Computed properties of Au12InSn2 (I4/m)

This crystal was derived from Ag4In (I4/m) by replacing 66.7% of the In by Sn in an ordered pattern, then replacing Ag by Au.

r2SCAN: meta-GGA DFT (VASP), gave the structure
PBEsol: plane-wave DFT (VASP), relaxed for itself
PET-OMAD-S: machine-learned potential, relaxed for itself

Computing times, on virtual CPUs of a shared AMD EPYC server
Method | k-points | One run
r2SCAN (VASP) | 6×6×6 | not given
r2SCAN (GPAW) | 6×6×6 | 47 min on 8 CPUs
PBEsol (VASP) | 6×6×6 | not given
TM (VASP) | 6×6×6 | not given
PET-OMAD-S | n/a | under 1 s on 1 CPU
One run is the wall time to compute the 15-atom cell from scratch, at fixed geometry with those k-points, plus any analysis of its bands, orbitals and charges, which differs between methods.

The density of states is a broadened average over interpolated bands, and can be 20% or more from the value at the Fermi level itself.

Property | r2SCAN | PBEsol | PET-OMAD-S
Formation energy (eV/atom) | −0.041 | −0.079 | −0.075
Volume per atom (Å³) | 18.51 | 17.96 | 17.95
Bulk modulus (GPa) | n/a | n/a | 131
Density of states within 0.4 eV of E_F (states/eV per atom) | 0.26 | 0.26 | n/a

It has no band gap in r2SCAN.

At 0 K, PET-OMAD-S finds no imaginary vibration in a supercell of 60 atoms.

{"space_group": "I4/m (No. 87)", "abc_angstrom": [6.673, 6.673, 12.472], "angles": [90, 90, 90], "sites": [["Au", "16i", 0.1021, 0.303, 0.3335], ["Au", "8h", 0.1075, 0.3057, 0], ["Sn", "4e", 0, 0, 0.1653], ["In", "2b", 0, 0, 0.5]]}